Crystal record: SrCoNiP2 (F222)

SrCoNiP2 was modelled from SrCoNiP2 (I-4m2) by rearranging the Co and Ni atoms into a pattern of space group F222.

r2SCAN: meta-GGA DFT (VASP), gave the structure
PBEsol: plane-wave DFT (VASP), relaxed for itself
MACE-MPA-0: machine-learned potential, relaxed for itself

Computing times, on virtual CPUs of a shared Intel Xeon server
Method | k-points | One run
r2SCAN (VASP) | 7×7×7 | not given
PBEsol (VASP) | 7×7×7 | not given
SCAN+rVV10 (VASP) | 7×7×7 | not given
MACE-MPA-0 | n/a | under 1 s on 1 CPU
PBEsol+DMFT (w2dynamics) | 8×8×8 | 26 min on 16 CPUs
One run is the wall time to compute the 15-atom cell from scratch, at fixed geometry with those k-points, plus any analysis of its bands, orbitals and charges, which differs between methods. DMFT's k-points and times are for primitive cells, which can have fewer atoms, and one run covers its bands and all the iterations of its loop.

r2SCAN tends to overstate a metal's moments. The formation energy's elemental references include orthorhombic P. The spins were started parallel, and another order may lie lower.

Property | Method and value
Formation energy (eV/atom) | r2SCAN gives −0.863, PBEsol gives −0.865, MACE-MPA-0 gives −0.815
Spin moment per atom (μB) | r2SCAN gives 0.22, PBEsol gives 0.04
Volume per atom (Å³) | r2SCAN gives 16.67, PBEsol gives 16.09, MACE-MPA-0 gives 16.98
Bulk modulus (GPa) | MACE-MPA-0 gives 71

It has no band gap in r2SCAN, and the states at the Fermi level are mainly Co d and Ni d. Dynamical mean-field theory (PBEsol+DMFT in w2dynamics; U = 7.3 eV and J = 0.88 eV on Co d; U = 8.5 eV and J = 0.93 eV on Ni d; a static U of 2 eV on P p) describes the paramagnet at 600 K. Such results depend on U and J, and some true Mott insulators stay metals. The paramagnet is a Fermi liquid. It has a mass enhancement of 1.3 and no large unscreened d moment.

At 0 K, MACE-MPA-0 finds no imaginary vibration in a supercell of 60 atoms. In r2SCAN another ordering, of space group C2, lies 2 meV/atom lower.

The crystal is orthorhombic (F222). Its primitive cell in fractional coordinates:
a, b, c = 5.37, 6.273, 8.643 Å; α, β, γ = 82.36°, 108.1°, 115.34°
P 0.0109 0.696 0.3337
P 0.349 0.698 0
P 0.6851 0.696 0.6663
P 0.651 0.302 0
P 0.9812 0.304 0.6663
P 0.3228 0.304 0.3337
Co 0.5841 0.5 0.1682
Co 0.9159 0.5 0.8318
Co 0.75 0.5 0.5
Ni 0.25 0.5 0.5
Ni 0.082 0.5 0.1641
Ni 0.418 0.5 0.8359
Sr 0 0 0
Sr 0.3333 0 0.6667
Sr 0.6667 0 0.3333